Relaxed structures: Mg3H4O5

One point defect at a time was put into Mg3H4O5: H vacancy (site 1 of 2); H vacancy (site 2 of 2); O vacancy (site 2 of 3). The perfect cell has 48 atoms. Its lattice was held, and the atoms relaxed.

Mg3H4O5 (P-3m1), relaxed in PBE+D3(BJ) (VASP):
{"group": "P-3m1", "cell": {"a": 3.09, "c": 11.88}, "sites": [["H", "2d", "1/3", "2/3", 0.2278], ["H", "2d", "1/3", "2/3", 0.8299], ["Mg", "1a", 0, 0, 0], ["Mg", "2d", "1/3", "2/3", 0.6021], ["O", "1b", 0, 0, 0.5], ["O", "2d", "1/3", "2/3", 0.3095], ["O", "2d", "1/3", "2/3", 0.9114]]}

A neutral H vacancy (site 1 of 2) in Mg3H4O5 (P-3m1), 48-atom cell, spin-polarized, relaxed in PBE+D3(BJ) (VASP):
47
Lattice="6.1802 0 0 -3.0901 5.3522 0 0 0 11.8797" pbc="T T T"
O 4.631 0.92 0.991
O -0.028 3.552 0.993
O 3.111 3.552 0.992
O 1.54 0.888 1.071
H 1.599 0.932 2.036
H 4.651 0.982 1.957
H -0.14 3.483 1.953
H 3.209 3.544 1.955
H 0.06 1.732 2.719
H 3.088 1.792 2.719
H 1.522 4.432 2.736
H -1.536 4.55 2.719
O 0.005 1.775 3.688
O 3.084 1.774 3.689
O -1.545 4.459 3.686
O 1.544 4.452 3.708
Mg 4.636 0.893 4.73
Mg -0.008 3.558 4.729
Mg 3.098 3.56 4.73
Mg 1.545 0.885 4.758
O -1.542 2.673 5.929
O 1.547 2.67 5.958
O 0.003 5.348 5.955
O 3.086 5.344 5.953
Mg -0.021 1.793 7.187
Mg 3.116 1.794 7.189
Mg -1.544 4.436 7.187
Mg 1.547 4.457 7.219
O 1.548 0.893 8.122
O 4.638 0.893 8.209
O -0.004 3.564 8.208
O 3.097 3.565 8.209
H 4.642 1.006 9.175
H -0.103 3.502 9.174
H 3.195 3.51 9.175
H 0.316 1.601 9.838
H 2.779 1.606 9.837
H -1.544 4.821 9.837
H 1.537 4.453 9.865
O 0.035 1.76 10.757
O 3.053 1.763 10.758
O -1.548 4.503 10.757
O 1.54 4.456 10.833
Mg 4.633 2.676 11.714
Mg 3.083 0.001 11.861
Mg 6.18 0 11.86
Mg 1.542 2.669 11.863

A neutral H vacancy (site 2 of 2) in Mg3H4O5 (P-3m1), 48-atom cell, spin-polarized, relaxed in PBE+D3(BJ) (VASP):
{"group": "P3m1", "cell": {"a": 6.18, "c": 11.88}, "sites": [["H", "1a", 0, 0, 0.2297], ["H", "1c", "2/3", "1/3", 0.1623], ["H", "1c", "2/3", "1/3", 0.7743], ["H", "3d", 0.0064, 0.5032, 0.2299], ["H", "3d", 0.0457, 0.5229, 0.8295], ["H", "3d", 0.1267, 0.2534, 0.7702], ["H", "3d", 0.159, 0.3179, 0.1685], ["Mg", "1a", 0, 0, 0.6017], ["Mg", "1b", "1/3", "2/3", 0.0035], ["Mg", "1c", "2/3", "1/3", 0.3991], ["Mg", "3d", 0.1671, 0.3343, 0.4001], ["Mg", "3d", 0.3293, 0.1646, 0.9931], ["Mg", "3d", 0.5, 0, 0.6098], ["O", "1a", 0, 0, 0.3114], ["O", "1a", 0, 0, 0.8949], ["O", "1b", "1/3", "2/3", 0.5056], ["O", "1c", "2/3", "1/3", 0.0808], ["O", "1c", "2/3", "1/3", 0.6924], ["O", "3d", 0.0014, 0.5007, 0.3116], ["O", "3d", 0.0069, 0.5034, 0.9094], ["O", "3d", 0.1647, 0.3294, 0.6947], ["O", "3d", 0.165, 0.3299, 0.0871], ["O", "3d", 0.3339, 0.1669, 0.501]]}

A neutral O vacancy (site 2 of 3) in Mg3H4O5 (P-3m1), 48-atom cell, relaxed in PBE+D3(BJ) (VASP):
{"group": "P3m1", "cell": {"a": 6.18, "c": 11.88}, "sites": [["H", "1a", 0, 0, 0.3064], ["H", "1a", 0, 0, 0.825], ["H", "1c", "2/3", "1/3", 0.1662], ["H", "1c", "2/3", "1/3", 0.7685], ["H", "3d", 0.0218, 0.5109, 0.8318], ["H", "3d", 0.026, 0.513, 0.226], ["H", "3d", 0.1322, 0.2643, 0.1676], ["H", "3d", 0.1619, 0.3238, 0.7692], ["Mg", "1a", 0, 0, 0.598], ["Mg", "1b", "1/3", "2/3", 0.0099], ["Mg", "1c", "2/3", "1/3", 0.3913], ["Mg", "3d", 0.168, 0.336, 0.3964], ["Mg", "3d", 0.3328, 0.1664, 0.9977], ["Mg", "3d", 0.5002, 0.0004, 0.6002], ["O", "1a", 0, 0, 0.9065], ["O", "1b", "1/3", "2/3", 0.4994], ["O", "1c", "2/3", "1/3", 0.0847], ["O", "1c", "2/3", "1/3", 0.6867], ["O", "3d", 0.0024, 0.5012, 0.3073], ["O", "3d", 0.0053, 0.5027, 0.9129], ["O", "3d", 0.1629, 0.3257, 0.0906], ["O", "3d", 0.1661, 0.3322, 0.6876], ["O", "3d", 0.332, 0.166, 0.4955]]}
